Relaxed structures: Be2Nd2SiO7

Films of Be2Nd2SiO7 with (100) faces were cut to different thicknesses. Each has the bulk's composition, and bare surfaces. The in-plane lattice was held at the bulk's, and all atoms relaxed.

Be2Nd2SiO7 (P-421m), spin-polarized, relaxed in PBEsol (our DFT code):
{"group": "P-42_1m", "cell": {"a": 7.421, "c": 4.834}, "sites": [["Be", "4e", 0.1362, 0.3638, 0.0372], ["Nd", "4e", 0.1612, 0.6612, 0.5015], ["O", "2c", 0, 0.5, 0.1705], ["O", "4e", 0.1412, 0.3588, 0.7084], ["O", "8f", 0.0778, 0.1648, 0.1927], ["Si", "2a", 0, 0, 0]]}

Be2Nd2SiO7 (P-421m), spin-polarized, relaxed in r2SCAN (VASP):
{"group": "P-42_1m", "cell": {"a": 7.458, "c": 4.857}, "sites": [["Be", "4e", 0.1351, 0.3649, 0.0359], ["Nd", "4e", 0.1621, 0.6621, 0.5022], ["O", "2c", 0, 0.5, 0.1686], ["O", "4e", 0.1416, 0.3584, 0.7106], ["O", "8f", 0.0773, 0.164, 0.1903], ["Si", "2a", 0, 0, 0]]}

The (100) surface of Be2Nd2SiO7 (P-421m), 3.7 Å film, spin-polarized, relaxed in PBEsol (our DFT code):
12
Lattice="7.4209 0 0 0 4.834 0 0 0 15.446" pbc="T T F"
O 4.399 3.914 6.534
O 0.821 3.455 6.655
Nd 6.019 2.533 6.882
Be 1.127 0.081 6.962
O 2.473 0.885 7.139
O 0 0.859 7.723
Si 3.71 4.786 7.723
O 4.948 0.885 8.307
Be 6.294 0.081 8.484
Nd 1.402 2.533 8.564
O 6.6 3.455 8.791
O 3.022 3.914 8.912
